Orthorhombic CaVB3O7 from first principles

The starting structure is that of CaAlB3O7 (Cmme), with Al replaced by V.

VASP relaxed the atoms and the lattice in PBE+U, with PBE PAW potentials (B, O, Ca_pv, V_pv), a 520 eV cutoff, Gaussian smearing of 0.05 eV, U = 3.25 eV on V d and 4×4×5 k-points along the computed cell's own vectors. r2SCAN was run once at that geometry, with no U, from the same starting spins. The spins are collinear and spin–orbit coupling is left out, so no moment has an orbital part. An atom's moment is the part within a sphere round it, so the atoms' moments needn't add up to the cell's. In a test, such moments on V to Ni lay typically 0.2 to 0.4 μB from measured ordered moments. In a test, a search of spin orders like the one below ended with antiparallel spins for three in four known antiferromagnets, and with parallel ones for seven in eight ferromagnets.

Computing times, on virtual CPUs of a shared Intel Xeon server
Method | k-points | Work | Runs | Total CPU time
PBE+U (VASP) | 4×4×5 | 1 cell of 24 atoms, relaxed | 4 | 60 min
r2SCAN (VASP) | 4×4×5 | 1 cell of 24 atoms, fixed geometry | 1 | 37 min
A total includes any relaxation, mostly from another method's geometry, and further runs for band edges, spin states, other properties or references, whose cells and meshes can differ.

The PBE+U formation energy is against the pure elements, each relaxed by the same method but with no U on V. It includes the fitted corrections of Wang et al. (2021) that the Materials Project uses: −0.687 eV for each O and −1.700 eV for each V. In a test on known compounds, such values lay typically 0.05 eV per atom from measured enthalpies, and over 0.18 in one case of ten. It doesn't show whether the crystal is stable against other compounds.

The crystal is orthorhombic (Cmme). Its 24-atom cell in extended XYZ format, in Å:
24
Lattice="4.0176 -5.9662 0 4.0176 5.9662 0 0 0 4.6023" pbc="T T T"
B 4.018 -4.313 2.105
B 4.018 1.653 2.497
B 2.009 0 2.301
B 4.018 -1.653 2.105
B 4.018 4.313 2.497
B 6.026 0 2.301
O 4.018 4.328 1.082
O 4.018 -1.638 3.52
O 2.829 0.898 3.16
O 5.206 0.898 3.16
O 1.189 -0.898 3.16
O 5.206 -0.898 1.443
O 6.847 -0.898 3.16
O 4.018 -4.328 3.52
O 2.829 -0.898 1.443
O 4.018 -2.983 1.493
O 4.018 2.983 3.109
O 6.847 0.898 1.443
O 1.189 0.898 1.443
O 4.018 1.638 1.082
Ca 2.009 2.983 0
Ca 2.009 -2.983 0
V 4.018 0 0
V 0 0 0

Spin moments in μB, in the same order of atoms:
PBE+U: −0.01 0.01 0.00 0.01 −0.01 0.00 0.01 −0.01 −0.01 −0.01 0.01 −0.01 0.01 0.01 −0.01 0.00 0.00 0.01 0.01 −0.01 0.00 0.00 1.91 −1.91
r2SCAN: −0.01 0.01 0.00 0.01 −0.01 0.00 0.01 −0.01 0.00 0.00 0.00 0.00 0.00 0.01 0.00 0.00 0.00 0.00 0.00 −0.01 0.00 0.00 1.86 −1.86

Net spin moment of the 24-atom cell: PBE+U gives 0.00 μB, r2SCAN gives 0.00 μB
Formation energy: PBE+U gives −2.954 eV/atom
Volume: PBE+U gives 9.19 Å³ per atom

In PBE+U the state given has antiparallel spins that cancel, and a gap at the computed k-points. Its spins started with sizes of 3 μB on V. The crystal was first relaxed from a start with parallel spins, and one other pattern of signs was then tried at that geometry. That lay 1 meV per atom of V below the first state, so it was relaxed in its turn and is the one given. The first had parallel spins, with a net moment of 4.00 μB for this cell. So small a difference leaves the true order open. The relaxation kept the symmetry of the atoms and their starting spins. Any distortions of under 0.02 Å were then averaged out.